Computed properties of Mo2TiSi3 (Amm2)

This crystal was derived from Mo2GeSi3 (Amm2; itself made from MoSi2 by substitution) by replacing Ge by Ti.

The geometry is from r2SCAN (our DFT code, 500 eV cutoff) under symmetry constraints. Values from the hybrid HSE06 (our DFT code), PBEsol (our DFT code) and the machine-learned potential SevenNet-l3i5 follow a separate relaxation.

Computing times, on virtual CPUs of a shared AMD EPYC server
Method | k-points | One run
r2SCAN (our DFT code) | 8×9×9 | 70 s on 1 CPU
PBEsol (our DFT code) | 8×9×9 | 44 s on 1 CPU
r2SCAN+SOC (our DFT code) | 8×9×9 | 2 min on 1 CPU
MS1 (VASP) | 8×9×9 | not given
HSE06 (our DFT code) | 7×7×7 | 92 s on 2 CPUs
SevenNet-l3i5 | n/a | under 1 s on 1 CPU
One run is the wall time to compute the 6-atom cell from scratch, at fixed geometry with those k-points, plus any analysis of its bands, orbitals and charges, which differs between methods.

HSE06 tends to make a metal's bands too wide and its moments too large, so a GGA is often nearer to measurement. The density of states is a broadened average over interpolated bands, and can be 20% or more from the value at the Fermi level itself.

The crystal is orthorhombic (Amm2). Its primitive cell in extended XYZ format, in Å:
6
Lattice="4.5522 0 0 0 2.2853 4.093 0 -2.2853 4.093" pbc="T T T"
Si 0 0 2.755
Si 0 0 5.437
Si 2.276 0 1.285
Ti 2.276 0 6.81
Mo 0 0 0.019
Mo 2.276 0 4.158

Property | Method and value
Formation energy (eV/atom) | r2SCAN gives −0.373, HSE06 gives −0.441, PBEsol gives −0.461, SevenNet-l3i5 gives −0.527
Volume per atom (Å³) | r2SCAN gives 14.19, HSE06 gives 14.06, PBEsol gives 14.02, SevenNet-l3i5 gives 14.21
Bulk modulus (GPa) | PBEsol gives 199
Density of states at E_F (states/eV per atom) | r2SCAN gives 0.14, HSE06 gives 0.08, PBEsol gives 0.16
Shear modulus (GPa) | PBEsol gives 112
Debye temperature from elasticity (K) | PBEsol gives 574
Highest phonon at Γ (cm⁻¹) | r2SCAN gives 399, HSE06 gives 409, PBEsol gives 396, SevenNet-l3i5 gives 384

It has no band gap in r2SCAN, and the states at the Fermi level are mainly Mo d and Ti d. It has none in HSE06 either.

At 0 K, r2SCAN finds no imaginary vibration at the zone centre, though SevenNet-l3i5 finds it unstable, with imaginary vibration at the zone centre (down to 82i cm⁻¹).